Crystal record: Ag2Sb2Te3Se (I4/mmm)

Ag2Sb2Te3Se was derived from AgSbTe2 (P4/mmm) by replacing 25% of the Te by Se in an ordered pattern.

We optimised the atoms and lattice with plane-wave r2SCAN in VASP, keeping the symmetry. For comparison we relaxed it with PBEsol (VASP) and the machine-learned potential SevenNet-l3i5.

Computing times, on virtual CPUs of a shared server
Method | k-points | One run
r2SCAN (VASP) | 7×7×7 | 3.2 min on 2 CPUs
PBEsol (VASP) | 7×7×7 | 2 min on 1 CPU
SevenNet-l3i5 | n/a | under 1 s on 1 CPU
One run is the wall time to compute the 8-atom cell from scratch, at fixed geometry with those k-points, plus any analysis of its bands, orbitals and charges, which differs between methods.

A machine-learned potential finds that this structure, once disturbed, distorts and gains at least 8 meV per atom. The density of states is a broadened average over interpolated bands, and can be 20% or more from the value at the Fermi level itself.

Tetragonal, I4/mmm (No. 139), with a = 5.974 Å, c = 12.091 Å
Ag 4e (0, 0, 0.2560)
Sb 4c (0, 1/2, 0)
Se 2b (0, 0, 1/2)
Te 2a (0, 0, 0), 4d (0, 1/2, 1/4)

Formation energy (eV/atom): r2SCAN gives −0.063, PBEsol gives −0.050, SevenNet-l3i5 gives −0.050
Volume per atom (Å³): r2SCAN gives 26.97, PBEsol gives 25.93, SevenNet-l3i5 gives 27.61
Bulk modulus (GPa): SevenNet-l3i5 gives 55
Density of states within 0.4 eV of E_F (states/eV per atom): r2SCAN gives 0.38, PBEsol gives 0.39

It has no band gap in r2SCAN, and the states at the Fermi level are mainly Te p and Sb p.

At 0 K, SevenNet-l3i5 finds it unstable, with imaginary vibration at the zone centre (down to 105i cm⁻¹).